Ta2V2C3 (C2/m)

The starting structure is a calculated one from the Alexandria database (agm003305482).

How was it computed?
Our DFT code relaxed the cell in r2SCAN, with our DFT code's soft PAW datasets, plane waves to 500 eV, Gaussian smearing of 0.1 eV. That geometry also served for the hybrid HSE06 (our DFT code). A copy was also relaxed with PBEsol (our DFT code) and the machine-learned potential PET-OMAD-S.

Computing times, on virtual CPUs of a shared AMD EPYC server
Method | k-points | One run
r2SCAN (our DFT code) | 12×12×7 | 2.1 min on 1 CPU
r2SCAN (GPAW) | 12×12×7 | not given
PBEsol (our DFT code) | 12×12×7 | 76 s on 1 CPU
OFR2 (VASP) | 12×12×7 | not given
r2SCAN+SOC (our DFT code) | 12×12×7 | 2.4 min on 2 CPUs
HSE06 (our DFT code) | 11×11×7 | 81 s on 8 CPUs
PET-OMAD-S | n/a | under 1 s on 1 CPU
PBEsol+DMFT (w2dynamics) | 12×8×12 | not given
One run is the wall time to compute the 7-atom cell from scratch, at fixed geometry with those k-points, plus any analysis of its bands, orbitals and charges, which differs between methods. DMFT's k-points and times are for primitive cells, which can have fewer atoms, and one run covers its bands and all the iterations of its loop.

The formation energy's elemental references include diamond-cubic C. HSE06 tends to make a metal's bands too wide and its moments too large, so a GGA is often nearer to measurement. The density of states is a broadened average over interpolated bands, and can be 20% or more from the value at the Fermi level itself.

Where are the atoms?
The crystal is monoclinic (C2/m). Its primitive cell in fractional coordinates:
a, b, c = 5.382, 5.382, 5.2 Å; α, β, γ = 105.4°, 105.4°, 33.07°
C 0 0 0
C 0.2475 0.2475 0.7471
C 0.7525 0.7525 0.2529
V 0.1465 0.1465 0.3521
V 0.8535 0.8535 0.6479
Ta 0.3831 0.3831 0.1427
Ta 0.6169 0.6169 0.8573

What does the calculation predict?
Property | Method and value
Formation energy (eV/atom) | r2SCAN gives −0.730, PBEsol gives −0.679, PET-OMAD-S gives −0.679
Volume per atom (Å³) | r2SCAN gives 11.28, PBEsol gives 11.10, PET-OMAD-S gives 11.06
Bulk modulus (GPa) | PBEsol gives 252, PET-OMAD-S gives 237
Density of states at E_F (states/eV per atom) | r2SCAN gives 0.50, HSE06 gives 0.38, PBEsol gives 0.52
Shear modulus (GPa) | PBEsol gives 145, PET-OMAD-S gives 142
Debye temperature from elasticity (K) | PBEsol gives 547, PET-OMAD-S gives 539
Highest phonon at Γ (cm⁻¹) | PBEsol gives 741, PET-OMAD-S gives 740

It has no band gap in r2SCAN, and the states at the Fermi level are mainly V d and Ta d. It has none in HSE06 either. Dynamical mean-field theory (PBEsol+DMFT in w2dynamics; U = 4.9 eV and J = 0.64 eV on V d) describes the paramagnet at 600 K. Such results depend on U and J. The paramagnet is a Fermi liquid. It has a mass enhancement of 1.2 and no large unscreened d moment.

What is known of its stability?
At 0 K, PBEsol finds no imaginary vibration at the zone centre.